Trigonal InAl4P5 from first principles

InAl4P5 was built from InAl4Sb5 (R3m; itself made from AlSb by substitution) by replacing Sb by P.

Structure relaxed by PBEsol in the program VASP. Also run on that structure: the hybrid HSE06+D3(BJ) (VASP) and PBE+D3(BJ) (Quantum ESPRESSO). Relaxed separately: the machine-learned potential PET-OMAD-S.

Computing times, on virtual CPUs of a shared server
Method | k-points | One run
PBEsol (VASP) | 7×7×2 | not given
PBE+D3(BJ) (Quantum ESPRESSO) | 7×7×2 | 10 min on 4 CPUs
HSE06+D3(BJ) (VASP) | 4×4×1 | not given
PET-OMAD-S | n/a | under 1 s on 1 CPU
One run is the wall time to compute the 10-atom cell from scratch, at fixed geometry with those k-points, plus any analysis of its bands, orbitals and charges, which differs between methods.

The formation energy's elemental references include orthorhombic P.

The crystal is trigonal (R3m). Its primitive cell in POSCAR format:
InAl4P5
1.0
1.9622 3.3986 0
3.9244 0 0
-1.9622 -1.1329 -16.0373
Al In P
4 1 5
Direct
0.0008 0.0008 0.0024
0.3993 0.3993 0.1978
0.7977 0.7977 0.3933
0.6024 0.6024 0.8073
0.1995 0.1995 0.5986
0.35 0.35 0.05
0.7485 0.7485 0.2454
0.1467 0.1467 0.4403
0.5535 0.5535 0.6607
0.9515 0.9515 0.8545

Al has 4 P at 2.35 to 2.39 Å; In has 4 P at 2.48 to 2.54 Å.

Band gap (eV): PBEsol gives 1.00, HSE06+D3(BJ) gives 1.80, PBE+D3(BJ) gives 1.14
Formation energy (eV/atom): PBEsol gives −0.483, PET-OMAD-S gives −0.480
Volume per atom (Å³): PBEsol gives 21.39, PET-OMAD-S gives 21.39
Bulk modulus (GPa): PET-OMAD-S gives 79
Harmonic-mean electron mass (m_e): PBEsol gives 0.335
Harmonic-mean hole mass (m_e): PBEsol gives 0.36

In PBEsol the gap is indirect; the valence edge is mainly P p; the conduction edge is mainly Al p and P s. mBJ in the program VASP has no result, as it failed a test of convergence.

At 0 K, PBEsol finds no imaginary vibration at the zone centre.